Relaxed structures: Ta4NbC5

Films of Ta4NbC5 with (001) faces were cut to different thicknesses. Each has the bulk's composition, and bare surfaces. The in-plane lattice was held at the bulk's, and all atoms relaxed.

The (001) surface of Ta4NbC5 (I4/m), 4.4 Å film, relaxed in r2SCAN:
20
Lattice="7.0591 0 0 0 7.0591 0 0 0 15.2168" pbc="T T F"
C 3.53 3.53 6.436
C 4.926 0.71 6.489
C 0.71 2.133 6.489
C 6.35 4.926 6.489
C 2.133 6.35 6.489
Nb 0 0 6.594
Ta 2.829 1.422 6.598
Ta 5.637 2.829 6.598
Ta 1.422 4.23 6.598
Ta 4.23 5.637 6.598
Ta 4.951 0.701 8.618
Ta 0.701 2.108 8.618
Nb 3.53 3.53 8.623
Ta 6.358 4.951 8.618
Ta 2.108 6.358 8.618
C 2.82 1.397 8.728
C 5.663 2.82 8.728
C 1.397 4.239 8.728
C 4.239 5.663 8.728
C 0 0 8.781

The (001) surface of Ta4NbC5 (I4/m), 4.4 Å film, relaxed in PBEsol:
20
Lattice="7.0218 0 0 0 7.0218 0 0 0 15.2168" pbc="T T F"
C 3.511 3.511 6.445
C 4.903 0.705 6.487
C 0.705 2.118 6.487
C 6.317 4.903 6.487
C 2.118 6.317 6.487
Nb 0 0 6.598
Ta 2.812 1.412 6.602
Ta 5.61 2.812 6.602
Ta 1.412 4.21 6.602
Ta 4.21 5.61 6.602
Ta 4.923 0.699 8.615
Ta 0.699 2.099 8.615
Nb 3.511 3.511 8.619
Ta 6.323 4.923 8.615
Ta 2.099 6.323 8.615
C 2.806 1.393 8.73
C 5.629 2.806 8.73
C 1.393 4.216 8.73
C 4.216 5.629 8.73
C 0 0 8.772

The (001) surface of Ta4NbC5 (I4/m), 6.7 Å film, relaxed in r2SCAN:
30
Lattice="7.0591 0 0 0 7.0591 0 0 0 17.4335" pbc="T T F"
C 4.927 0.71 6.407
C 0.71 2.132 6.407
C 3.53 3.53 6.372
C 6.349 4.927 6.407
C 2.132 6.349 6.407
Nb 0 0 6.634
Ta 2.823 1.416 6.638
Ta 5.643 2.823 6.638
Ta 1.416 4.236 6.638
Ta 4.236 5.643 6.638
C 0 0 8.717
Ta 4.941 0.719 8.717
C 2.82 1.395 8.717
Ta 0.719 2.118 8.717
C 5.664 2.82 8.717
Nb 3.53 3.53 8.717
C 1.395 4.239 8.717
Ta 6.34 4.941 8.717
C 4.239 5.664 8.717
Ta 2.118 6.34 8.717
Nb 0 0 10.799
Ta 2.823 1.416 10.796
Ta 5.643 2.823 10.796
Ta 1.416 4.236 10.796
Ta 4.236 5.643 10.796
C 4.927 0.71 11.026
C 0.71 2.132 11.026
C 6.349 4.927 11.026
C 2.132 6.349 11.026
C 3.53 3.53 11.062

The (001) surface of Ta4NbC5 (I4/m), 6.7 Å film, relaxed in PBEsol:
30
Lattice="7.0218 0 0 0 7.0218 0 0 0 17.4335" pbc="T T F"
C 4.903 0.705 6.418
C 0.705 2.118 6.418
C 3.511 3.511 6.387
C 6.316 4.903 6.418
C 2.118 6.316 6.418
Nb 0 0 6.643
Ta 2.808 1.408 6.645
Ta 5.614 2.808 6.645
Ta 1.408 4.214 6.645
Ta 4.214 5.614 6.645
C 0 0 8.717
Ta 4.917 0.711 8.717
C 2.807 1.392 8.717
Ta 0.711 2.105 8.717
C 5.63 2.807 8.717
Nb 3.511 3.511 8.717
C 1.392 4.215 8.717
Ta 6.311 4.917 8.717
C 4.215 5.63 8.717
Ta 2.105 6.311 8.717
Nb 0 0 10.79
Ta 2.808 1.408 10.789
Ta 5.614 2.808 10.789
Ta 1.408 4.214 10.789
Ta 4.214 5.614 10.789
C 4.903 0.705 11.016
C 0.705 2.118 11.016
C 3.511 3.511 11.047
C 6.316 4.903 11.016
C 2.118 6.316 11.016

The (001) surface of Ta4NbC5 (I4/m), 8.9 Å film, relaxed in r2SCAN:
40
Lattice="7.0591 0 0 0 7.0591 0 0 0 19.6503" pbc="T T F"
C 4.928 0.709 6.432
C 0.709 2.132 6.432
C 3.53 3.53 6.411
C 6.35 4.928 6.432
C 2.132 6.35 6.432
Nb 0 0 6.609
Ta 2.821 1.413 6.618
Ta 5.647 2.821 6.618
Ta 1.413 4.238 6.618
Ta 4.238 5.647 6.618
C 0 0 8.645
C 2.82 1.392 8.657
C 5.667 2.82 8.657
C 1.392 4.239 8.657
C 4.239 5.667 8.657
Ta 4.942 0.725 8.785
Ta 0.725 2.117 8.785
Nb 3.53 3.53 8.797
Ta 6.335 4.942 8.785
Ta 2.117 6.335 8.785
Nb 0 0 10.853
Ta 2.805 1.413 10.865
Ta 5.646 2.805 10.865
Ta 1.413 4.254 10.865
Ta 4.254 5.646 10.865
C 4.922 0.709 10.993
C 0.709 2.137 10.993
C 3.53 3.53 11.005
C 6.35 4.922 10.993
C 2.137 6.35 10.993
Ta 4.942 0.708 13.032
Ta 0.708 2.117 13.032
Nb 3.53 3.53 13.041
Ta 6.351 4.942 13.032
Ta 2.117 6.351 13.032
C 0 0 13.239
C 2.821 1.398 13.218
C 5.661 2.821 13.218
C 1.398 4.238 13.218
C 4.238 5.661 13.218

The (001) surface of Ta4NbC5 (I4/m), 8.9 Å film, relaxed in PBEsol:
40
Lattice="7.0218 0 0 0 7.0218 0 0 0 19.6503" pbc="T T F"
C 4.904 0.704 6.448
C 0.704 2.117 6.448
C 3.511 3.511 6.429
C 6.318 4.904 6.448
C 2.117 6.318 6.448
Nb 0 0 6.627
Ta 2.806 1.405 6.632
Ta 5.616 2.806 6.632
Ta 1.405 4.216 6.632
Ta 4.216 5.616 6.632
C 0 0 8.664
C 2.806 1.389 8.672
C 5.633 2.806 8.672
C 1.389 4.216 8.672
C 4.216 5.633 8.672
Ta 4.916 0.717 8.782
Ta 0.717 2.106 8.782
Nb 3.511 3.511 8.793
Ta 6.305 4.916 8.782
Ta 2.106 6.305 8.782
Nb 0 0 10.858
Ta 2.794 1.405 10.868
Ta 5.616 2.794 10.868
Ta 1.405 4.228 10.868
Ta 4.228 5.616 10.868
C 4.9 0.705 10.978
C 0.705 2.122 10.978
C 3.511 3.511 10.986
C 6.317 4.9 10.978
C 2.122 6.317 10.978
Ta 4.916 0.705 13.018
Ta 0.705 2.106 13.018
Nb 3.511 3.511 13.023
Ta 6.317 4.916 13.018
Ta 2.106 6.317 13.018
C 0 0 13.222
C 2.807 1.393 13.202
C 5.628 2.807 13.202
C 1.393 4.215 13.202
C 4.215 5.628 13.202
